Relaxed structures: RbH

One point defect at a time was put into RbH: H vacancy; H interstitial; Cu interstitial. The perfect cell has 32 atoms. Its lattice was held, and the atoms relaxed.

A neutral H interstitial in RbH (Fm-3m), 32-atom cell, spin-polarized, relaxed in PBEsol (Quantum ESPRESSO):
33
Lattice="5.9255 -5.9255 5.9255 5.9255 -5.9255 -5.9255 5.9255 5.9255 5.9255" pbc="T T T"
Rb 5.981 -3.01 -3.003
Rb 8.966 -5.994 -2.772
Rb 11.676 -0.069 -0.061
Rb 8.917 -8.915 -0.003
H 8.923 -5.952 0.032
Rb 5.961 -5.936 -0.013
H 5.978 -3.006 -0.021
Rb 8.907 -2.99 -0.013
Rb 6.042 -0.026 -0.02
H 8.872 -0.026 -0.019
H 2.254 0.717 0.725
H 1.778 1.193 1.201
Rb 8.925 -5.951 2.863
H 11.906 -5.954 2.924
Rb 5.966 -2.995 2.937
H 8.936 -2.962 2.927
Rb 11.892 -2.995 2.937
Rb 8.918 -0.01 2.943
Rb 5.967 2.931 2.938
H 8.926 2.92 2.927
H 3.01 -3.006 2.971
H 11.868 -0.058 2.962
H 5.977 -0.038 2.97
H 3.03 2.955 2.962
H 5.942 -2.971 5.875
H 11.903 -2.962 5.894
Rb 8.965 -2.78 5.865
Rb 5.961 -0.02 5.922
H 8.923 0.024 5.907
H 5.933 2.92 5.894
Rb 8.923 2.854 5.907
Rb 8.908 -0.02 8.869
H 11.86 -0.038 8.853

A neutral Cu interstitial in RbH (Fm-3m), 32-atom cell, relaxed in PBEsol (Quantum ESPRESSO):
{"group": "I-43m", "cell": {"a": 11.851}, "sites": [["Cu", "2a", 0, 0, 0], ["H", "8c", 0.0822, 0.0822, 0.0822], ["H", "24g", 0.1129, 0.3686, 0.3686], ["Rb", "8c", 0.1478, 0.1478, 0.8522], ["Rb", "24g", 0.1181, 0.1181, 0.373]]}
